Relaxed structures: NaCrO2

In NaCrO2, one O atom in 14 was replaced by F or S. All runs used one cell of 28 atoms, in which the atoms and the lattice relaxed.

F substituting for O in NaCrO2 (R-3m), 1 in 14, spin-polarized, not the ground state, relaxed in PBEsol (Quantum ESPRESSO):
{"group": "R3", "cell": {"a": 7.968, "c": 15.844}, "sites": [["Cr", "3a", 0, 0, 0.0013], ["Cr", "9b", 0.0455, 0.8082, 0.6669], ["Cr", "9b", 0.1358, 0.4197, 0.0031], ["F", "3a", 0, 0, 0.2496], ["Na", "3a", 0, 0, 0.5004], ["Na", "9b", 0.0509, 0.8043, 0.1655], ["Na", "9b", 0.1428, 0.4304, 0.501], ["O", "3a", 0, 0, 0.7317], ["O", "9b", 0.047, 0.8105, 0.9363], ["O", "9b", 0.0479, 0.8133, 0.3966], ["O", "9b", 0.1425, 0.4308, 0.2693], ["O", "9b", 0.1497, 0.4281, 0.7336]]}

S substituting for O in NaCrO2 (R-3m), 1 in 14, spin-polarized, not the ground state, relaxed in PBEsol (Quantum ESPRESSO):
{"group": "R3", "cell": {"a": 8.014, "c": 16.158}, "sites": [["Cr", "3a", 0, 0, 0.0033], ["Cr", "9b", 0.0448, 0.8086, 0.6677], ["Cr", "9b", 0.1332, 0.4168, 0.0019], ["Na", "3a", 0, 0, 0.5], ["Na", "9b", 0.0533, 0.7879, 0.1588], ["Na", "9b", 0.1371, 0.4324, 0.5026], ["O", "3a", 0, 0, 0.7319], ["O", "9b", 0.0443, 0.8117, 0.9393], ["O", "9b", 0.0519, 0.8143, 0.3966], ["O", "9b", 0.1429, 0.4343, 0.2713], ["O", "9b", 0.146, 0.4258, 0.7327], ["S", "3a", 0, 0, 0.2522]]}
